Relaxed structures: RbCdInCl6

Films of RbCdInCl6 with (11-20) faces were cut to different thicknesses. Each has the bulk's composition, and bare surfaces. The in-plane lattice was held at the bulk's, and all atoms relaxed.

The (11-20) surface of RbCdInCl6 (P312), 6.7 Å film, relaxed in r2SCAN:
18
Lattice="7.3106 0 0 0 11.6251 0 0 0 18.9096" pbc="T T F"
Cl 5.581 8.502 6.158
Cl 4.933 3.764 6.861
Cl 6.157 0.065 7.859
In 4.587 9.694 7.935
Cl 2.771 11.376 7.882
Cd 4.249 1.862 8.126
Rb 6.863 6.017 8.098
Cl 2.714 7.93 8.261
Cl 1.754 3.103 8.865
Cl 5.556 8.915 10.044
Cl 4.597 2.118 10.648
Rb 0.447 0.205 10.812
Cd 3.062 7.675 10.784
In 2.723 3.881 10.974
Cl 4.539 5.563 11.028
Cl 1.153 5.877 11.051
Cl 2.378 9.576 12.049
Cl 1.73 2.689 12.752

The (11-20) surface of RbCdInCl6 (P312), 6.7 Å film, relaxed in PBEsol:
18
Lattice="7.242 0 0 0 11.5597 0 0 0 18.9096" pbc="T T F"
Cl 5.321 8.245 6.442
Cl 5.26 3.556 6.519
Cl 2.757 11.483 7.87
Cl 6.148 11.486 7.854
Cd 4.406 1.886 7.962
Rb 6.842 5.805 8.088
In 4.411 9.664 8.091
Cl 2.379 8.122 8.487
Cl 2.059 3.332 8.58
Cl 5.183 9.112 10.33
Cl 4.863 2.342 10.423
Rb 0.4 0.025 10.822
In 2.831 3.884 10.819
Cd 2.836 7.666 10.947
Cl 4.485 5.703 11.039
Cl 1.094 5.706 11.056
Cl 1.982 9.336 12.391
Cl 1.921 2.465 12.467

The (11-20) surface of RbCdInCl6 (P312), 10.0 Å film, relaxed in r2SCAN:
27
Lattice="7.3106 0 0 0 11.6251 0 0 0 22.2468" pbc="T T F"
Cl 5.325 8.229 6.34
Cl 5.718 3.536 6.43
Cl 6.305 11.51 7.694
Cl 2.912 11.62 7.819
Cd 4.61 1.969 7.855
Rb 0.102 5.87 7.885
In 4.529 9.755 7.954
Cl 2.617 8.211 8.745
Cl 2.711 3.709 8.786
Cl 5.545 9.181 10.149
Cl 5.332 2.169 10.342
Cl 5.328 5.705 10.595
In 3.655 3.873 11.123
Cd 3.655 7.638 11.123
Rb 0 11.563 11.123
Cl 1.983 5.705 11.652
Cl 1.979 2.169 11.905
Cl 1.766 9.181 12.098
Cl 4.6 3.709 13.461
Cl 4.694 8.211 13.502
In 2.782 9.755 14.293
Cd 2.7 1.969 14.392
Rb 7.209 5.87 14.362
Cl 4.398 11.62 14.428
Cl 1.005 11.51 14.553
Cl 1.593 3.536 15.817
Cl 1.985 8.229 15.907

The (11-20) surface of RbCdInCl6 (P312), 10.0 Å film, relaxed in PBEsol:
27
Lattice="7.242 0 0 0 11.5597 0 0 0 22.2468" pbc="T T F"
Cl 5.648 3.499 6.424
Cl 5.315 8.184 6.356
Cl 6.285 11.457 7.747
Cl 2.906 0.001 7.782
Cd 4.577 1.953 7.875
Rb 0.051 5.796 7.891
In 4.518 9.702 7.973
Cl 2.684 3.676 8.795
Cl 2.607 8.182 8.763
Cl 5.524 9.118 10.163
Cl 5.304 2.173 10.334
Cl 5.288 5.69 10.616
In 3.621 3.859 11.123
Cd 3.621 7.611 11.123
Rb 0 11.505 11.123
Cl 1.954 5.69 11.631
Cl 1.938 2.173 11.913
Cl 1.718 9.118 12.083
Cl 4.558 3.676 13.452
Cl 4.635 8.182 13.483
In 2.724 9.702 14.274
Cd 2.665 1.953 14.372
Rb 7.192 5.796 14.356
Cl 4.336 0.001 14.465
Cl 0.957 11.457 14.5
Cl 1.594 3.499 15.823
Cl 1.927 8.184 15.891

The (11-20) surface of RbCdInCl6 (P312), 10.0 Å film, relaxed in HSE06:
27
Lattice="7.3344 0 0 0 11.7071 0 0 0 22.2468" pbc="T T F"
Cl 5.326 8.316 6.306
Cl 5.685 3.524 6.368
Cl 6.314 11.584 7.688
Cl 2.936 11.69 7.746
Cd 4.619 1.969 7.833
Rb 0.048 5.867 7.796
In 4.543 9.827 7.936
Cl 2.639 8.29 8.739
Cl 2.711 3.723 8.801
Cl 5.542 9.276 10.139
Cl 5.339 2.202 10.315
Cl 5.319 5.751 10.576
In 3.667 3.907 11.123
Cd 3.667 7.703 11.123
Rb 0 11.664 11.123
Cl 2.015 5.751 11.67
Cl 1.996 2.202 11.932
Cl 1.792 9.276 12.107
Cl 4.623 3.723 13.446
Cl 4.696 8.29 13.508
In 2.791 9.827 14.311
Cd 2.716 1.969 14.414
Rb 7.286 5.867 14.451
Cl 4.398 11.69 14.5
Cl 1.02 11.584 14.559
Cl 1.649 3.524 15.879
Cl 2.009 8.316 15.94

The (11-20) surface of RbCdInCl6 (P312), 13.3 Å film, relaxed in r2SCAN:
36
Lattice="7.3106 0 0 0 11.6251 0 0 0 25.584" pbc="T T F"
Cl 5.248 8.102 6.44
Cl 5.557 3.673 6.484
Cl 6.259 11.521 7.405
Cl 2.913 11.61 7.64
Cd 4.602 1.975 7.864
Rb 0.196 5.85 7.901
In 4.542 9.758 7.964
Cl 2.471 3.39 8.915
Cl 2.526 8.39 8.863
Rb 0.719 0.027 10.219
Cl 5.129 5.695 10.203
Cl 5.575 9.386 10.156
Cl 5.344 2.067 10.318
In 3.65 3.844 11.107
Cd 3.669 7.685 11.145
Cl 2.053 5.715 11.715
Cl 2.225 2.075 12.229
Cl 2.38 9.675 12.281
Cl 4.93 3.862 13.303
Cl 5.085 7.888 13.355
Cl 5.258 11.527 13.869
Cd 3.641 1.873 14.439
In 3.661 9.657 14.478
Cl 1.967 7.879 15.266
Cl 1.736 3.573 15.428
Rb 6.592 5.839 15.365
Cl 2.182 11.508 15.381
Cl 4.785 2.578 16.721
Cl 4.839 9.203 16.669
In 2.769 3.946 17.62
Rb 7.114 0.037 17.683
Cd 2.708 7.788 17.721
Cl 4.397 5.797 17.944
Cl 1.051 5.709 18.179
Cl 2.063 2.29 19.144
Cl 1.754 9.485 19.1

The (11-20) surface of RbCdInCl6 (P312), 13.3 Å film, relaxed in PBEsol:
36
Lattice="7.242 0 0 0 11.5597 0 0 0 25.584" pbc="T T F"
Cl 5.214 8.08 6.442
Cl 5.451 3.623 6.478
Cl 6.205 11.475 7.459
Cl 2.872 11.548 7.683
Cd 4.539 1.961 7.905
Rb 0.11 5.777 7.874
In 4.507 9.703 7.998
Cl 2.436 3.382 8.936
Cl 2.514 8.332 8.884
Cl 5.105 5.67 10.244
Cl 5.548 9.314 10.176
Rb 0.708 0.028 10.252
Cl 5.294 2.065 10.33
In 3.608 3.831 11.122
Cd 3.643 7.643 11.153
Cl 2.034 5.702 11.729
Cl 2.181 2.075 12.24
Cl 2.355 9.608 12.271
Cl 4.887 3.828 13.313
Cl 5.061 7.855 13.345
Cl 5.208 11.482 13.855
Cd 3.599 1.863 14.431
In 3.635 9.611 14.462
Rb 6.534 5.808 15.332
Cl 1.948 7.845 15.254
Cl 2.137 11.45 15.34
Cl 1.694 3.534 15.408
Cl 4.806 9.162 16.648
Cl 4.728 2.552 16.7
In 2.735 3.923 17.586
Cd 2.703 7.741 17.679
Rb 7.132 11.557 17.71
Cl 4.37 5.768 17.901
Cl 1.037 5.695 18.125
Cl 2.028 2.3 19.142
Cl 1.791 9.403 19.106

The (11-20) surface of RbCdInCl6 (P312), 13.3 Å film, relaxed in HSE06:
36
Lattice="7.3344 0 0 0 11.7071 0 0 0 25.584" pbc="T T F"
Cl 5.547 3.635 6.379
Cl 5.256 8.224 6.354
Cl 6.276 11.599 7.41
Cl 2.941 11.682 7.656
Cd 4.62 1.982 7.827
Rb 0.118 5.848 7.789
In 4.567 9.825 7.936
Cl 2.584 8.427 8.835
Cl 2.521 3.462 8.893
Cl 5.61 9.423 10.112
Cl 5.182 5.741 10.244
Rb 0.699 0.021 10.263
Cl 5.378 2.133 10.271
In 3.68 3.886 11.091
Cd 3.696 7.739 11.139
Cl 2.103 5.756 11.711
Cl 2.251 2.123 12.204
Cl 2.391 9.712 12.283
Cl 4.943 3.858 13.301
Cl 5.084 7.976 13.38
Cl 5.232 11.609 13.873
Cd 3.639 1.885 14.445
In 3.654 9.739 14.493
Rb 6.636 5.874 15.321
Cl 1.956 7.987 15.313
Cl 2.152 11.595 15.34
Cl 1.724 3.57 15.472
Cl 4.751 2.574 16.749
Cl 4.814 9.316 16.691
In 2.768 3.971 17.648
Cd 2.714 7.835 17.757
Rb 7.216 11.702 17.795
Cl 4.394 5.828 17.928
Cl 1.058 5.745 18.174
Cl 2.078 2.371 19.23
Cl 1.788 9.489 19.205
